NaSb3O4Br2 (Amm2)

The starting structure is a calculated one, made by putting other elements into a structure from the Materials Project or the Crystallography Open Database and relaxing it with the learned potential PET-OMat.

We optimised the atoms and lattice with plane-wave HSE06 in our DFT code, keeping the symmetry. We then ran the hybrid DD-RSH-CAM+SOC (our DFT code) on the result. For comparison we relaxed it with r2SCAN (our DFT code) and the machine-learned potential MACE-MPA-0.

Computing times, on virtual CPUs of a shared AMD EPYC server
Method | k-points | One run
HSE06 (our DFT code) | 4×5×5 | 90 s on 2 CPUs
HSE06 (VASP) | 3×3×3 | not given
r2SCAN (our DFT code) | 4×5×5 | 75 s on 1 CPU
rSCAN (GPAW) | 4×5×5 | not given
mTASK (VASP) | 4×5×5 | not given
DD-RSH-CAM+SOC (our DFT code) | 3×3×3 | 7.7 min on 2 CPUs
MACE-MPA-0 | n/a | under 1 s on 1 CPU
One run is the wall time to compute the 10-atom cell from scratch, at fixed geometry with those k-points, plus any analysis of its bands, orbitals and charges, which differs between methods. One run of DD-RSH-CAM+SOC (our DFT code) leaves out the run for its permittivity. Semilocal runs correct the energies, forces and stresses of HSE06 (VASP) for a coarse k-mesh, and a single run's time leaves them out.

The formation energy's elemental references include the Br2 molecule. DD-RSH-CAM is a range-separated dielectric-dependent hybrid on PBE, with full exact exchange at short range and a share 1/ε∞ at long range. Its range is here the published mean, and isn't fitted. By the cell's electronic permittivity in r2SCAN, 1/ε∞ is 18.6%.

Property | Method and value
Band gap (eV) | HSE06 gives 2.48, r2SCAN gives 1.97, DD-RSH-CAM+SOC gives 2.92
Formation energy (eV/atom) | HSE06 gives −1.278, r2SCAN gives −1.421, MACE-MPA-0 gives −1.465
Volume per atom (Å³) | HSE06 gives 18.13, r2SCAN gives 18.16, MACE-MPA-0 gives 18.94
Bulk modulus (GPa) | MACE-MPA-0 gives 39
Harmonic-mean electron mass (m_e) | r2SCAN gives 0.593
Harmonic-mean hole mass (m_e) | r2SCAN gives 1.02
Shear modulus (GPa) | MACE-MPA-0 gives 20

In HSE06 the gap is indirect.

At 0 K, PBEsol in our DFT code finds no imaginary vibration at the zone centre.

Orthorhombic, Amm2 (No. 38), with a = 5.369 Å, b = 5.381 Å, c = 12.551 Å
O 8f (0.261, 0.262, 0.1143)
Na 2a (0, 0, 0.9976)
Br 2a (0, 0, 0.3576), 2b (1/2, 0, 0.8692)
Sb 2a (0, 0, 0.6944), 2b (1/2, 0, 0.5271), 2b (1/2, 0, 0.1953)

Na has 4 Br at 3.13 to 3.21 and 4 O at 2.47 Å; Sb has 4 Br at 3.34 to 3.47 and 4 O at 2.12 to 2.16 Å.